Relaxed structures: GeSe

In GeSe, one Se atom in 16 was replaced by Si, S or Br. All runs used one cell of 32 atoms, in which the atoms and the lattice relaxed.

GeSe (Pnma), relaxed in LDA (GPAW) (doubtful: it relaxed to a cell whose proportions differ from the given one's by over 8%):
{"group": "Pnma", "cell": {"a": 10.624, "b": 3.822, "c": 4.206}, "sites": [["Ge", "4c", 0.1183, 0.75, 0.1047], ["Se", "4c", 0.144, 0.25, 0.5067]]}

S substituting for Se in GeSe (Pnma), 1 in 16, relaxed in r2SCAN+rVV10 (our DFT code):
32
Lattice="-0.0059 0 -9.1167 -0.0029 -7.5628 -4.5584 -10.9747 0 -0.0075" pbc="T T T"
Ge -4.136 -6.617 -11.924
Se -9.353 -4.729 -11.447
Se -1.644 -6.617 -11.341
Ge -6.868 -4.797 -10.822
Ge -1.386 -4.727 -9.642
Ge -1.376 -0.944 -9.647
S -7.193 -6.617 -9.229
Se -7.114 -2.844 -9.173
Se -3.879 -4.73 -9.059
Se -3.867 -0.945 -9.064
Ge -9.551 -6.617 -8.647
Ge -9.598 -2.831 -8.597
Ge -4.127 -6.617 -7.356
Ge -4.13 -2.835 -7.363
Se -9.324 -4.737 -6.925
Se -9.35 -0.943 -6.889
Se -1.635 -6.617 -6.789
Se -1.638 -2.836 -6.785
Ge -6.842 -4.722 -6.319
Ge -6.865 -0.875 -6.264
Ge -1.373 -4.728 -5.088
Ge -1.383 -0.945 -5.084
Se -7.122 -6.617 -4.62
Se -7.111 -2.828 -4.614
Se -3.864 -4.727 -4.506
Se -3.877 -0.942 -4.501
Ge -9.612 -6.617 -4.031
Ge -9.595 -2.841 -4.038
Ge -4.127 -2.837 -2.804
Se -9.321 -0.935 -2.366
Se -1.635 -2.836 -2.226
Ge -6.839 -0.951 -1.76

S substituting for Se in GeSe (Pnma), 1 in 16, relaxed in rVV10 (our DFT code):
32
Lattice="-0.0082 0 -9.0479 -0.0041 -7.8471 -4.524 -11.2384 0 -0.0101" pbc="T T T"
Ge -4.22 -6.866 -11.866
Se -1.655 -6.866 -11.339
Se -9.614 -4.908 -11.28
Ge -7.052 -4.982 -10.707
Ge -1.438 -4.905 -9.601
Ge -1.425 -0.978 -9.608
S -7.341 -6.866 -9.076
Se -4.009 -4.906 -9.076
Se -3.99 -0.981 -9.078
Se -7.254 -2.95 -9.022
Ge -9.762 -6.866 -8.552
Ge -9.812 -2.939 -8.504
Ge -4.22 -6.866 -7.336
Ge -4.213 -2.942 -7.337
Se -1.654 -6.866 -6.825
Se -9.583 -4.913 -6.789
Se -1.645 -2.943 -6.819
Se -9.61 -0.978 -6.756
Ge -7.025 -4.897 -6.243
Ge -7.048 -0.903 -6.183
Ge -1.421 -4.907 -5.084
Ge -1.434 -0.981 -5.077
Se -3.986 -4.904 -4.554
Se -4.004 -0.979 -4.552
Se -7.262 -6.866 -4.505
Se -7.249 -2.936 -4.498
Ge -9.828 -6.866 -3.974
Ge -9.807 -2.946 -3.98
Ge -4.208 -2.943 -2.813
Se -1.641 -2.943 -2.295
Se -9.579 -0.972 -2.265
Ge -7.021 -0.988 -1.719

S substituting for Se in GeSe (Pnma), 1 in 16, relaxed in LDA (GPAW) (doubtful: it relaxed to a cell whose proportions differ from the given one's by over 8%):
32
Lattice="-0.0043 0 -8.409 -0.0021 -7.6192 -4.2045 -10.593 0 -0.0052" pbc="T T T"
Ge -4.067 -6.667 -10.954
Se -1.542 -6.667 -10.542
Se -9.08 -4.763 -10.475
Ge -6.553 -4.831 -10.023
Ge -1.252 -0.949 -8.856
Ge -1.259 -4.763 -8.85
S -6.871 -6.667 -8.433
Se -3.791 -4.764 -8.435
Se -6.819 -2.861 -8.38
Se -3.78 -0.951 -8.439
Ge -9.261 -6.667 -8.03
Ge -9.336 -2.857 -7.975
Ge -4.061 -6.667 -6.739
Ge -4.056 -2.858 -6.744
Se -1.537 -6.667 -6.345
Se -9.049 -4.774 -6.309
Se -1.53 -2.858 -6.339
Se -9.078 -0.952 -6.27
Ge -6.532 -4.757 -5.865
Ge -6.551 -0.883 -5.818
Ge -1.25 -4.766 -4.651
Ge -1.257 -0.952 -4.645
Se -6.836 -6.667 -4.177
Se -3.778 -4.763 -4.234
Se -6.817 -2.853 -4.175
Se -3.789 -0.95 -4.231
Ge -9.363 -6.667 -3.758
Ge -9.334 -2.858 -3.77
Ge -4.054 -2.857 -2.539
Se -1.528 -2.857 -2.135
Se -9.046 -0.94 -2.105
Ge -6.53 -0.957 -1.661

Br substituting for Se in GeSe (Pnma), 1 in 16, relaxed in r2SCAN+rVV10 (our DFT code):
32
Lattice="-0.0127 0 -8.8426 -0.0064 -7.6065 -4.4213 -11.1555 0 -0.0151" pbc="T T T"
Ge -4.183 -6.656 -11.595
Se -1.666 -6.656 -11.067
Se -9.487 -4.751 -11.077
Ge -6.968 -4.605 -10.718
Ge -1.42 -4.762 -9.361
Ge -1.338 -1.019 -9.282
Br -7.213 -6.656 -8.997
Se -7.237 -2.831 -8.895
Se -3.884 -0.954 -8.865
Se -3.921 -4.76 -8.818
Ge -9.808 -2.848 -8.357
Ge -10.41 -6.656 -8.02
Ge -4.158 -6.656 -7.131
Ge -4.175 -2.839 -7.139
Se -9.481 -0.954 -6.655
Se -1.562 -6.656 -6.552
Se -9.526 -4.725 -6.603
Se -1.637 -2.84 -6.616
Ge -6.962 -1.1 -6.297
Ge -6.968 -4.792 -6.16
Ge -1.331 -4.686 -4.861
Ge -1.414 -0.943 -4.94
Se -7.231 -2.874 -4.474
Se -7.205 -6.656 -4.432
Se -3.878 -4.751 -4.444
Se -3.915 -0.945 -4.397
Ge -9.733 -6.656 -3.94
Ge -9.801 -2.857 -3.935
Ge -4.169 -2.866 -2.718
Se -1.631 -2.865 -2.195
Se -9.52 -0.98 -2.181
Ge -6.961 -0.913 -1.739

Br substituting for Se in GeSe (Pnma), 1 in 16, relaxed in rVV10 (our DFT code):
32
Lattice="-0.02 0 -8.8541 -0.01 -7.885 -4.427 -11.4171 0 -0.0239" pbc="T T T"
Ge -9.982 -6.899 -12.743
Ge -4.273 -6.899 -11.631
Se -1.686 -6.899 -11.151
Se -9.743 -4.919 -10.995
Ge -7.169 -4.766 -10.705
Ge -1.49 -4.928 -9.401
Ge -1.423 -1.029 -9.342
Br -7.358 -6.899 -8.905
Se -4.061 -4.931 -8.918
Se -4.026 -0.985 -8.948
Se -7.395 -2.925 -8.834
Ge -10.036 -2.952 -8.33
Ge -10.484 -6.899 -8.092
Ge -4.25 -6.899 -7.187
Ge -4.26 -2.95 -7.187
Se -1.596 -6.899 -6.659
Se -1.657 -2.952 -6.703
Se -9.759 -4.92 -6.563
Se -9.733 -0.994 -6.568
Ge -7.159 -1.148 -6.278
Ge -7.135 -4.971 -6.138
Ge -1.48 -0.986 -4.974
Ge -1.413 -4.885 -4.915
Se -4.016 -4.929 -4.521
Se -4.051 -0.983 -4.491
Se -7.359 -6.899 -4.364
Se -7.385 -2.989 -4.407
Ge -10.026 -2.962 -3.903
Ge -4.25 -2.963 -2.76
Se -1.647 -2.962 -2.276
Se -9.749 -0.994 -2.136
Ge -7.125 -0.942 -1.711

Br substituting for Se in GeSe (Pnma), 1 in 16, relaxed in LDA (GPAW):
32
Lattice="-0.01 0 -8.215 -0.005 -7.6252 -4.1075 -10.8082 0 -0.0111" pbc="T T T"
Ge -4.137 -6.672 -10.686
Se -1.587 -6.672 -10.342
Se -9.234 -4.76 -10.22
Ge -6.694 -4.627 -10.072
Ge -1.318 -4.755 -8.631
Ge -1.251 -0.995 -8.536
Br -6.963 -6.672 -8.275
Se -3.841 -4.769 -8.256
Se -3.819 -0.956 -8.284
Se -6.978 -2.841 -8.195
Ge -9.567 -2.843 -7.834
Ge -10.002 -6.672 -7.586
Ge -4.093 -6.672 -6.553
Ge -4.112 -2.86 -6.554
Se -1.557 -2.863 -6.202
Se -1.497 -6.672 -6.127
Se -9.223 -4.749 -6.092
Se -9.229 -0.958 -6.113
Ge -6.689 -1.092 -5.964
Ge -6.655 -4.786 -5.775
Ge -1.313 -0.964 -4.523
Ge -1.246 -4.724 -4.428
Se -3.814 -4.762 -4.176
Se -6.973 -2.877 -4.088
Se -3.836 -0.95 -4.149
Se -6.946 -6.672 -4.042
Ge -9.51 -6.672 -3.715
Ge -9.562 -2.876 -3.726
Ge -4.107 -2.859 -2.447
Se -1.552 -2.855 -2.094
Se -9.218 -0.97 -1.984
Ge -6.65 -0.933 -1.668
